Computed properties of CaScGa (P63/mmc)

CaScGa was modelled from MgScGa (P63/mmc) by replacing Mg by Ca.

Method
Our DFT code relaxed the cell in r2SCAN, with our DFT code's soft PAW datasets, plane waves to 500 eV, Gaussian smearing of 0.1 eV. A copy was also relaxed with PBEsol (our DFT code), the machine-learned potential PET-OMat-S and N12 (VASP).

Computing times, on virtual CPUs of a shared Intel Xeon server
Method | k-points | One run
r2SCAN (our DFT code) | 9×9×7 | 52 s on 1 CPU
r2SCAN (VASP) | 9×9×7 | not given
PBEsol (our DFT code) | 9×9×7 | 31 s on 1 CPU
N12 (VASP) | 9×9×7 | not given
HSE06 (our DFT code) | 7×7×6 | 64 s on 4 CPUs
PET-OMat-S | n/a | under 1 s on 1 CPU
One run is the wall time to compute the 6-atom cell from scratch, at fixed geometry with those k-points, plus any analysis of its bands, orbitals and charges, which differs between methods.

A machine-learned potential finds that this structure, once disturbed, distorts and gains at least 55 meV per atom. N12 is a nonseparable gradient functional of the Minnesota family, fitted to molecules and solids. The density of states is a broadened average over interpolated bands, and can be 20% or more from the value at the Fermi level itself.

Structure
The crystal is hexagonal (P63/mmc). Its primitive cell in extended XYZ format, in Å:
6
Lattice="4.9324 0 0 -2.4662 4.2716 0 0 0 6.7252" pbc="T T T"
Ca 0 0 0
Ca 0 0 3.363
Sc 0 2.848 1.681
Sc 2.466 1.424 5.044
Ga 0 2.848 5.044
Ga 2.466 1.424 1.681

Stability
At 0 K, PBEsol finds no imaginary vibration at the zone centre, though PET-OMat-S finds it unstable, with imaginary vibration in a supercell of 48 atoms (down to 74i cm⁻¹).

Properties
Property | r2SCAN | PBEsol | PET-OMat-S | N12
Formation energy (eV/atom) | −0.417 | −0.370 | −0.342 | −0.330
Volume per atom (Å³) | 23.62 | 22.83 | 24.06 | 22.66
Bulk modulus (GPa) | n/a | n/a | 45 | n/a
Density of states at E_F (states/eV per atom) | 0.15 | 0.27 | n/a | 0.27
Highest phonon at Γ (cm⁻¹) | n/a | 265 | 252 | n/a

It has no band gap in r2SCAN. It has none in HSE06 either.